Relaxed structures: BaMnPF

One point defect at a time was put into BaMnPF: P interstitial; H interstitial. The perfect cell has 32 atoms. Its lattice was held, and the atoms relaxed.

A neutral P interstitial in BaMnPF (P4/nmm), 32-atom cell, spin-polarized, relaxed in PBEsol:
{"group": "I4mm", "cell": {"a": 7.895, "c": 18.685}, "sites": [["Ba", "2a", 0, 0, 0.166], ["Ba", "2a", 0, 0, 0.657], ["Ba", "4b", 0, 0.5, 0.158], ["Ba", "8c", 0.2404, 0.2404, 0.8334], ["F", "8d", 0, 0.2471, 0.7431], ["F", "8d", 0, 0.262, 0.2446], ["Mn", "8d", 0, 0.2481, 0.9986], ["Mn", "8d", 0, 0.2606, 0.5054], ["P", "2a", 0, 0, 0.3553], ["P", "2a", 0, 0, 0.4645], ["P", "2a", 0, 0, 0.9391], ["P", "4b", 0, 0.5, 0.4408], ["P", "8c", 0.2464, 0.2464, 0.0591]]}

A neutral H interstitial in BaMnPF (P4/nmm), 32-atom cell, spin-polarized, relaxed in PBEsol:
{"group": "I4mm", "cell": {"a": 7.895, "c": 18.685}, "sites": [["Ba", "2a", 0, 0, 0.1599], ["Ba", "2a", 0, 0, 0.6604], ["Ba", "4b", 0, 0.5, 0.1605], ["Ba", "8c", 0.2488, 0.2488, 0.3369], ["F", "8d", 0, 0.2499, 0.749], ["F", "8d", 0, 0.2502, 0.2476], ["H", "2a", 0, 0, 0.3636], ["Mn", "8d", 0, 0.2494, 0.9983], ["Mn", "8d", 0, 0.2527, 0.4989], ["P", "2a", 0, 0, 0.4466], ["P", "2a", 0, 0, 0.9388], ["P", "4b", 0, 0.5, 0.4392], ["P", "8c", 0.2484, 0.2484, 0.5563]]}

A neutral H interstitial in BaMnPF (P4/nmm), 32-atom cell, spin-polarized, relaxed in r2SCAN (doubtful):
{"group": "I4mm", "cell": {"a": 8.509, "c": 18.93}, "sites": [["Ba", "2a", 0, 0, 0.1665], ["Ba", "2a", 0, 0, 0.6644], ["Ba", "4b", 0, 0.5, 0.1666], ["Ba", "8c", 0.2477, 0.2477, 0.8306], ["F", "8d", 0, 0.2498, 0.2495], ["F", "8d", 0, 0.2498, 0.7487], ["H", "2a", 0, 0, 0.3507], ["Mn", "8d", 0, 0.2488, 0.4994], ["Mn", "8d", 0, 0.2498, 0.9989], ["P", "2a", 0, 0, 0.4287], ["P", "2a", 0, 0, 0.9253], ["P", "4b", 0, 0.5, 0.4259], ["P", "8c", 0.25, 0.25, 0.072]]}
